HfNbZr2Ti2N6 (Amm2)

HfNbZr2Ti2N6 was built from HfZrTiN3 (I4mm; itself made from TiN by substitution) by replacing 50% of the Hf by Nb in an ordered pattern.

PBEsol: plane-wave DFT (VASP), gave the structure
PET-MAD-S 1.6: machine-learned potential, relaxed for itself
r2SCAN: meta-GGA DFT (our DFT code), relaxed for itself
RPBE: plane-wave DFT (our DFT code), relaxed for itself

Computing times, on virtual CPUs of a shared Intel Xeon (Granite Rapids) server
Method | k-points | One run
PBEsol (VASP) | 7×6×6 | not given
RPBE (our DFT code) | 7×6×6 | 42 s on 1 CPU
r2SCAN (our DFT code) | 7×6×6 | 69 s on 1 CPU
PET-MAD-S 1.6 | n/a | under 1 s on 1 CPU
One run is the wall time to compute the 12-atom cell from scratch, at fixed geometry with those k-points, plus any analysis of its bands, orbitals and charges, which differs between methods.

The density of states is a broadened average over interpolated bands, and can be 20% or more from the value at the Fermi level itself.

data_HfNbZr2Ti2N6
_symmetry_space_group_name_H-M 'Amm2'
_symmetry_Int_Tables_number 38
_cell_length_a 4.409
_cell_length_b 4.429
_cell_length_c 13.239
_cell_angle_alpha 90
_cell_angle_beta 90
_cell_angle_gamma 90
loop_
_atom_site_label
_atom_site_fract_x
_atom_site_fract_y
_atom_site_fract_z
N1 0 0 0.8371
N2 0.5 0 0.334
N3 0 0 0.1632
N4 0.5 0 0.6626
N5 0 0 0.5007
N6 0.5 0 0.0023
Ti1 0 0 0.0031
Ti2 0.5 0 0.4997
Zr1 0 0 0.3359
Zr2 0.5 0 0.8376
Nb1 0 0 0.6612
Hf1 0.5 0 0.1627

At 0 K, PET-MAD-S 1.6 finds no imaginary vibration in a supercell of 48 atoms.

Formation energy (eV/atom): PBEsol gives −1.806, PET-MAD-S 1.6 gives −1.801, r2SCAN gives −1.766, RPBE gives −1.371
Volume per atom (Å³): PBEsol gives 10.77, PET-MAD-S 1.6 gives 11.11, r2SCAN gives 11.03, RPBE gives 11.31
Bulk modulus (GPa): PET-MAD-S 1.6 gives 224
Density of states within 0.4 eV of E_F (states/eV per atom): PBEsol gives 0.39, r2SCAN gives 0.39, RPBE gives 0.42

It has no band gap in PBEsol.